Relaxed structures: MgZn6O7

Biaxial strain was applied to MgZn6O7 in the (0001) plane. Positive strain is tensile. Indices refer to the conventional cell of the ordered crystal (R3m). On the cubic axes of the simpler crystal in which Mg and Zn aren't told apart, (0001) is of the type {111}. The atoms and the rest of the lattice relaxed, so that the only stress is the imposed one.

MgZn6O7 (R3m), +1% biaxial strain in the (0001) plane, relaxed in PBEsol (VASP):
{"group": "R3m", "cell": {"a": 3.259, "c": 54.716}, "sites": [["Mg", "3a", 0, 0, 0.1434], ["O", "3a", 0, 0, 0.1072], ["O", "3a", 0, 0, 0.2497], ["O", "3a", 0, 0, 0.3926], ["O", "3a", 0, 0, 0.5354], ["O", "3a", 0, 0, 0.6783], ["O", "3a", 0, 0, 0.821], ["O", "3a", 0, 0, 0.964], ["Zn", "3a", 0, 0, 0.0002], ["Zn", "3a", 0, 0, 0.2859], ["Zn", "3a", 0, 0, 0.4288], ["Zn", "3a", 0, 0, 0.5716], ["Zn", "3a", 0, 0, 0.7145], ["Zn", "3a", 0, 0, 0.8571]]}

MgZn6O7 (R3m), +2% biaxial strain in the (0001) plane, relaxed in PBEsol (VASP):
{"group": "R3m", "cell": {"a": 3.291, "c": 54.263}, "sites": [["Mg", "3a", 0, 0, 0.8564], ["O", "3a", 0, 0, 0.0362], ["O", "3a", 0, 0, 0.1791], ["O", "3a", 0, 0, 0.3219], ["O", "3a", 0, 0, 0.4647], ["O", "3a", 0, 0, 0.6076], ["O", "3a", 0, 0, 0.7505], ["O", "3a", 0, 0, 0.893], ["Zn", "3a", 0, 0, 0.1426], ["Zn", "3a", 0, 0, 0.2853], ["Zn", "3a", 0, 0, 0.4282], ["Zn", "3a", 0, 0, 0.5711], ["Zn", "3a", 0, 0, 0.7139], ["Zn", "3a", 0, 0, 0.9996]]}

MgZn6O7 (R3m), +3% biaxial strain in the (0001) plane, relaxed in PBEsol (VASP):
{"group": "R3m", "cell": {"a": 3.324, "c": 53.819}, "sites": [["Mg", "3a", 0, 0, 0.8563], ["O", "3a", 0, 0, 0.0363], ["O", "3a", 0, 0, 0.1793], ["O", "3a", 0, 0, 0.3221], ["O", "3a", 0, 0, 0.4649], ["O", "3a", 0, 0, 0.6078], ["O", "3a", 0, 0, 0.7506], ["O", "3a", 0, 0, 0.8932], ["Zn", "3a", 0, 0, 0.1424], ["Zn", "3a", 0, 0, 0.2851], ["Zn", "3a", 0, 0, 0.4279], ["Zn", "3a", 0, 0, 0.5709], ["Zn", "3a", 0, 0, 0.7137], ["Zn", "3a", 0, 0, 0.9994]]}

MgZn6O7 (R3m), +3% biaxial strain in the (0001) plane, other dimensions held, relaxed in PBEsol (VASP):
{"group": "R3m", "cell": {"a": 3.324, "c": 55.179}, "sites": [["Mg", "3a", 0, 0, 0.8565], ["O", "3a", 0, 0, 0.0361], ["O", "3a", 0, 0, 0.1789], ["O", "3a", 0, 0, 0.3218], ["O", "3a", 0, 0, 0.4646], ["O", "3a", 0, 0, 0.6075], ["O", "3a", 0, 0, 0.7503], ["O", "3a", 0, 0, 0.8929], ["Zn", "3a", 0, 0, 0.1427], ["Zn", "3a", 0, 0, 0.2854], ["Zn", "3a", 0, 0, 0.4283], ["Zn", "3a", 0, 0, 0.5712], ["Zn", "3a", 0, 0, 0.714], ["Zn", "3a", 0, 0, 0.9997]]}
